Relaxed structures: BaY2S3

In BaY2S3, a fraction x of the S atoms was replaced by Se. Every composition used one cell of 12 atoms with 6 of these sites, and the atoms and the lattice relaxed.

BaY2S3 (C2/m), relaxed in r2SCAN (VASP):
{"group": "C2/m", "cell": {"a": 6.989, "b": 4.03, "c": 10.3, "beta": 90.03}, "sites": [["Ba", "2a", 0, 0, 0], ["S", "2c", 0, 0, 0.5], ["S", "4i", 0.1668, 0.5, 0.7978], ["Y", "4i", 0.1665, 0.5, 0.3497]]}

BaY2S3 (C2/m), relaxed in PBEsol (VASP):
{"group": "C2/m", "cell": {"a": 6.897, "b": 3.976, "c": 10.165, "beta": 90.03}, "sites": [["Ba", "2a", 0, 0, 0], ["S", "2c", 0, 0, 0.5], ["S", "4i", 0.1668, 0.5, 0.7988], ["Y", "4i", 0.1665, 0.5, 0.3496]]}

BaY2SeS2 (C2/m), relaxed in PBEsol (VASP):
{"group": "C2/m", "cell": {"a": 21.756, "b": 4.025, "c": 6.997, "beta": 108.71}, "sites": [["Ba", "2a", 0, 0, 0], ["Ba", "2d", 0, 0.5, 0.5], ["S", "4i", 0.101, 0, 0.7668], ["S", "4i", 0.2477, 0, 0.2472], ["Se", "4i", 0.1015, 0.5, 0.2691], ["Y", "4i", 0.1766, 0.5, 0.0006], ["Y", "4i", 0.1788, 0, 0.5222]]}

Ba2Y4Se3S3 (C2/m), relaxed in PBEsol (VASP):
{"group": "C2/m", "cell": {"a": 21.837, "b": 4.058, "c": 7.056, "beta": 108.79}, "sites": [["Ba", "4i", 0.2466, 0, 0.2325], ["S", "2d", 0, 0.5, 0.5], ["S", "4i", 0.1464, 0.5, 0.9778], ["Se", "2a", 0, 0, 0], ["Se", "4i", 0.1538, 0, 0.489], ["Y", "4i", 0.0743, 0, 0.7365], ["Y", "4i", 0.0756, 0.5, 0.2472]]}

Ba2Y4Se5S (C2/m), relaxed in PBEsol (VASP):
{"group": "C2/m", "cell": {"a": 22.088, "b": 4.104, "c": 7.171, "beta": 108.7}, "sites": [["Ba", "4i", 0.249, 0, 0.2446], ["S", "2d", 0, 0.5, 0.5], ["Se", "2a", 0, 0, 0], ["Se", "4i", 0.1468, 0.5, 0.9801], ["Se", "4i", 0.152, 0, 0.4856], ["Y", "4i", 0.0707, 0, 0.7241], ["Y", "4i", 0.073, 0.5, 0.2549]]}

BaY2Se3 (C2/m), relaxed in r2SCAN (VASP):
{"group": "C2/m", "cell": {"a": 7.294, "b": 4.201, "c": 10.657, "beta": 90.05}, "sites": [["Ba", "2a", 0, 0, 0], ["Se", "2c", 0, 0, 0.5], ["Se", "4i", 0.1668, 0.5, 0.7998], ["Y", "4i", 0.1665, 0.5, 0.3506]]}

BaY2Se3 (C2/m), relaxed in PBEsol (VASP):
{"group": "C2/m", "cell": {"a": 7.198, "b": 4.146, "c": 10.52, "beta": 90.05}, "sites": [["Ba", "2a", 0, 0, 0], ["Se", "2c", 0, 0, 0.5], ["Se", "4i", 0.1668, 0.5, 0.8007], ["Y", "4i", 0.1665, 0.5, 0.3503]]}
